Magnetic moments of LiNiVO4 (Imma)

The starting structure is Materials Project mp-756943.

VASP relaxed the atoms and the lattice in PBE+U, with PBE PAW potentials (Li_sv, O, V_pv, Ni_pv), a 520 eV cutoff, Gaussian smearing of 0.05 eV, U = 3.25 eV on V d, U = 6.2 eV on Ni d and 5×5×5 k-points along the computed cell's own vectors. r2SCAN was run once at that geometry, with no U, from the same starting spins. The spins are collinear and spin–orbit coupling is left out, so no moment has an orbital part. An atom's moment is the part within a sphere round it, so the atoms' moments needn't add up to the cell's. In a test, such moments on V to Ni lay typically 0.2 to 0.4 μB from measured ordered moments. In a test, a search of spin orders like the one below ended with antiparallel spins for three in four known antiferromagnets, and with parallel ones for seven in eight ferromagnets.

Computing times, on virtual CPUs of a shared Intel Xeon server
Method | k-points | Work | Runs | Total CPU time
PBE+U (VASP) | 5×5×5 | 1 cell of 14 atoms, relaxed | 16 | 6.4 h
r2SCAN (VASP) | 5×5×5 | 1 cell of 14 atoms, fixed geometry | 1 | 44 min
A total includes any relaxation, mostly from another method's geometry, and further runs for band edges, spin states, other properties or references, whose cells and meshes can differ.

The PBE+U formation energy is against the pure elements, each relaxed by the same method but with no U on V or Ni. It includes the fitted corrections of Wang et al. (2021) that the Materials Project uses: −0.687 eV for each O, −1.700 eV for each V and −2.541 eV for each Ni. In a test on known compounds, such values lay typically 0.05 eV per atom from measured enthalpies, and over 0.18 in one case of ten. It doesn't show whether the crystal is stable against other compounds.

The crystal is orthorhombic (Imma). Its 14-atom cell in JSON:
{"lattice_angstrom": [[-2.9164, 2.9796, 4.1207], [2.9164, -2.9796, 4.1207], [2.9164, 2.9796, -4.1207]], "species": ["Li", "Li", "O", "O", "O", "O", "O", "O", "O", "O", "V", "V", "Ni", "Ni"], "fractional": [[0.5, 0.0, 0.0], [0.5, 0.5, 0.5], [0.2489, 0.2472, 0.4983], [0.2489, 0.7506, 0.0017], [0.7511, 0.2494, 0.9983], [0.7511, 0.7528, 0.5017], [0.7603, 0.7468, 0.0135], [0.2332, 0.7468, 0.4865], [0.7668, 0.2532, 0.5135], [0.2397, 0.2532, 0.9865], [0.1251, 0.3751, 0.75], [0.8749, 0.6249, 0.25], [0.5, 0.0, 0.5], [0.0, 0.0, 0.0]]}

Spin moments in μB, in the same order of atoms:
PBE+U: 0.00 0.00 0.00 0.00 0.00 0.00 −0.01 0.01 0.01 −0.01 0.00 0.00 1.77 −1.77
r2SCAN: 0.00 0.00 0.00 0.00 0.00 0.00 −0.01 0.01 0.01 −0.01 0.00 0.00 1.64 −1.64

Net spin moment of the 14-atom cell: PBE+U gives 0.00 μB, r2SCAN gives 0.00 μB
Formation energy: PBE+U gives −2.124 eV/atom
Volume: PBE+U gives 10.23 Å³ per atom

In PBE+U the state given has antiparallel spins that cancel, and a gap at the computed k-points. Its spins started with sizes of 3 μB on Ni. The crystal was first relaxed from a start with parallel spins, and two other patterns of signs were then tried at that geometry. The lower lay 1 meV per atom of Ni below the first state, so it was relaxed in its turn and is the one given. The first had parallel spins, with a net moment of 4.00 μB for this cell. So small a difference leaves the true order open. The relaxation kept the symmetry of the atoms and their starting spins. Any distortions of under 0.02 Å were then averaged out.